Relaxed structures: K4Li2AlGaP4

Hydrostatic pressure was applied to K4Li2AlGaP4. The atoms and the lattice relaxed at each pressure.

K4Li2AlGaP4 (I222), relaxed in HSE06 (VASP):
{"group": "I222", "cell": {"a": 6.127, "b": 6.129, "c": 14.78}, "sites": [["Al", "2c", 0, 0, 0.5], ["Ga", "2d", 0, 0.5, 0], ["K", "8k", 0.2466, 0.2291, 0.8273], ["Li", "2a", 0, 0, 0], ["Li", "2b", 0, 0.5, 0.5], ["P", "8k", 0.2478, 0.2214, 0.5887]]}

K4Li2AlGaP4 (I222), at 2 GPa, relaxed in HSE06 (VASP):
{"group": "I222", "cell": {"a": 6.026, "b": 6.032, "c": 14.421}, "sites": [["Al", "2c", 0, 0, 0.5], ["Ga", "2b", 0, 0.5, 0.5], ["K", "8k", 0.2279, 0.2467, 0.1751], ["Li", "2a", 0, 0, 0], ["Li", "2d", 0, 0.5, 0], ["P", "8k", 0.2242, 0.2478, 0.4092]]}

K4Li2AlGaP4 (I222), at 2 GPa, relaxed in PBEsol (VASP):
{"group": "I222", "cell": {"a": 5.977, "b": 5.986, "c": 14.317}, "sites": [["Al", "2c", 0, 0, 0.5], ["Ga", "2b", 0, 0.5, 0.5], ["K", "8k", 0.2293, 0.2465, 0.1753], ["Li", "2a", 0, 0, 0], ["Li", "2d", 0, 0.5, 0], ["P", "8k", 0.2263, 0.2483, 0.4078]]}

K4Li2AlGaP4 (I222), at 2 GPa, relaxed in r2SCAN (VASP):
{"group": "I222", "cell": {"a": 6.023, "b": 6.025, "c": 14.399}, "sites": [["Al", "2c", 0, 0, 0.5], ["Ga", "2d", 0, 0.5, 0], ["K", "8k", 0.2464, 0.2281, 0.8244], ["Li", "2a", 0, 0, 0], ["Li", "2b", 0, 0.5, 0.5], ["P", "8k", 0.2478, 0.2243, 0.5909]]}

K4Li2AlGaP4 (I222), at 4 GPa, relaxed in HSE06 (VASP):
{"group": "I222", "cell": {"a": 5.939, "b": 5.95, "c": 14.189}, "sites": [["Al", "2c", 0, 0, 0.5], ["Ga", "2b", 0, 0.5, 0.5], ["K", "8k", 0.2277, 0.2468, 0.1765], ["Li", "2a", 0, 0, 0], ["Li", "2d", 0, 0.5, 0], ["P", "8k", 0.2266, 0.2478, 0.4078]]}

K4Li2AlGaP4 (I222), at 4 GPa, relaxed in PBEsol (VASP):
{"group": "I222", "cell": {"a": 5.89, "b": 5.903, "c": 14.093}, "sites": [["Al", "2b", 0, 0.5, 0.5], ["Ga", "2c", 0, 0, 0.5], ["K", "8k", 0.2292, 0.2535, 0.8233], ["Li", "2a", 0, 0, 0], ["Li", "2d", 0, 0.5, 0], ["P", "8k", 0.2287, 0.2517, 0.5936]]}

K4Li2AlGaP4 (I222), at 4 GPa, relaxed in r2SCAN (VASP):
{"group": "I222", "cell": {"a": 5.94, "b": 5.943, "c": 14.181}, "sites": [["Al", "2c", 0, 0, 0.5], ["Ga", "2b", 0, 0.5, 0.5], ["K", "8k", 0.2279, 0.2465, 0.1769], ["Li", "2a", 0, 0, 0], ["Li", "2d", 0, 0.5, 0], ["P", "8k", 0.2266, 0.2478, 0.4078]]}

K4Li2AlGaP4 (I222), at 6 GPa, relaxed in HSE06 (VASP):
{"group": "I222", "cell": {"a": 5.864, "b": 5.878, "c": 14.016}, "sites": [["Al", "2c", 0, 0, 0.5], ["Ga", "2b", 0, 0.5, 0.5], ["K", "8k", 0.2279, 0.247, 0.1776], ["Li", "2a", 0, 0, 0], ["Li", "2d", 0, 0.5, 0], ["P", "8k", 0.2288, 0.2478, 0.4067]]}

K4Li2AlGaP4 (I222), at 6 GPa, relaxed in PBEsol (VASP):
{"group": "I222", "cell": {"a": 5.813, "b": 5.83, "c": 13.929}, "sites": [["Al", "2c", 0, 0, 0.5], ["Ga", "2b", 0, 0.5, 0.5], ["K", "8k", 0.2295, 0.247, 0.1777], ["Li", "2a", 0, 0, 0], ["Li", "2d", 0, 0.5, 0], ["P", "8k", 0.2309, 0.2483, 0.4054]]}

K4Li2AlGaP4 (I222), at 6 GPa, relaxed in r2SCAN (VASP):
{"group": "I222", "cell": {"a": 5.863, "b": 5.871, "c": 14.013}, "sites": [["Al", "2c", 0, 0, 0.5], ["Ga", "2b", 0, 0.5, 0.5], ["K", "8k", 0.2281, 0.2467, 0.178], ["Li", "2a", 0, 0, 0], ["Li", "2d", 0, 0.5, 0], ["P", "8k", 0.2289, 0.2478, 0.4069]]}

K4Li2AlGaP4 (I222), at 8 GPa, relaxed in HSE06 (VASP):
{"group": "I222", "cell": {"a": 5.797, "b": 5.815, "c": 13.878}, "sites": [["Al", "2c", 0, 0, 0.5], ["Ga", "2b", 0, 0.5, 0.5], ["K", "8k", 0.2284, 0.2471, 0.1784], ["Li", "2a", 0, 0, 0], ["Li", "2d", 0, 0.5, 0], ["P", "8k", 0.2307, 0.2478, 0.4059]]}

K4Li2AlGaP4 (I222), at 8 GPa, relaxed in PBEsol (VASP):
{"group": "I222", "cell": {"a": 5.746, "b": 5.765, "c": 13.797}, "sites": [["Al", "2b", 0, 0.5, 0.5], ["Ga", "2c", 0, 0, 0.5], ["K", "8k", 0.2301, 0.2529, 0.8214], ["Li", "2a", 0, 0, 0], ["Li", "2d", 0, 0.5, 0], ["P", "8k", 0.2329, 0.2517, 0.5955]]}

K4Li2AlGaP4 (I222), at 8 GPa, relaxed in r2SCAN (VASP):
{"group": "I222", "cell": {"a": 5.797, "b": 5.804, "c": 13.88}, "sites": [["Al", "2c", 0, 0, 0.5], ["Ga", "2b", 0, 0.5, 0.5], ["K", "8k", 0.2285, 0.2467, 0.1789], ["Li", "2a", 0, 0, 0], ["Li", "2d", 0, 0.5, 0], ["P", "8k", 0.2309, 0.2478, 0.4061]]}
